Crystal record: Mn2Fe2PdPt5Ni6 (Fmm2)

This crystal was built from MnFePt3Ni3 (Pmmm; itself made from Ni3Fe by substitution) by replacing 16.7% of the Pt by Pd in an ordered pattern.

VASP relaxed the cell in PBEsol, with PBE PAW potentials (Mn_pv, Fe, Ni, Pd, Pt), a 500 eV cutoff, Gaussian smearing of 0.1 eV. That geometry also served for SOGGA11 (VASP). A copy was also relaxed with the machine-learned potential PET-OMat-S.

Computing times, on virtual CPUs of a shared Intel Xeon server
Method | k-points | One run
PBEsol (VASP) | 6×6×6 | 5.4 min on 16 CPUs
SOGGA11 (VASP) | 6×6×6 | 7.6 min on 8 CPUs
PET-OMat-S | n/a | under 1 s on 1 CPU
One run is the wall time to compute the 16-atom cell from scratch, at fixed geometry with those k-points, plus any analysis of its bands, orbitals and charges, which differs between methods.

The formation energy's elemental references include antiferromagnetic fcc Mn. SOGGA11 is a GGA of the Minnesota family, which keeps the gradient expansion to second order and was otherwise fitted to molecules. The density of states is a broadened average over interpolated bands, and can be 20% or more from the value at the Fermi level itself. The spins were started parallel, and another order may lie lower.

Property | PBEsol | PET-OMat-S | SOGGA11
Formation energy (eV/atom) | −0.194 | −0.225 | n/a
Spin moment per atom (μB) | 1.18 | n/a | 1.15
Volume per atom (Å³) | 12.64 | 13.18 | n/a
Bulk modulus (GPa) | n/a | 178 | n/a
Density of states within 0.4 eV of E_F (states/eV per atom) | 0.81 | n/a | 0.88

It has no band gap in PBEsol, and the states at the Fermi level are mainly Ni d and Pt d.

At 0 K, PET-OMat-S finds no imaginary vibration in a supercell of 64 atoms.

data_Mn2Fe2PdPt5Ni6
_symmetry_space_group_name_H-M 'Fmm2'
_symmetry_Int_Tables_number 42
_cell_length_a 7.308
_cell_length_b 7.424
_cell_length_c 14.911
_cell_angle_alpha 90
_cell_angle_beta 90
_cell_angle_gamma 90
loop_
_atom_site_label
_atom_site_fract_x
_atom_site_fract_y
_atom_site_fract_z
Mn1 0.25 0 0.2501
Fe1 0.2497 0 0.4998
Ni1 0.25 0.25 0.3819
Ni2 0 0.2495 0.5
Ni3 0.25 0.25 0.1181
Pd1 0 0 0.8816
Pt1 0 0 0.3815
Pt2 0 0.2502 0.2503
Pt3 0 0 0.1176
Pt4 0 0 0.6189